Relaxed structures: PdCuAl4

In PdCuAl4, every Cu atom was replaced by Ni, Ag or Ir. Each began in the structure of PdCuAl4, and the atoms and the lattice relaxed within its symmetry.

PdAgAl4 (P4/mmm), held on the lattice of PdCuAl4, relaxed in PBE (Quantum ESPRESSO):
{"group": "P4/mmm", "cell": {"a": 4.195, "c": 5.797}, "sites": [["Ag", "1a", 0, 0, 0], ["Al", "4i", 0, 0.5, 0.2586], ["Pd", "1b", 0, 0, 0.5]]}
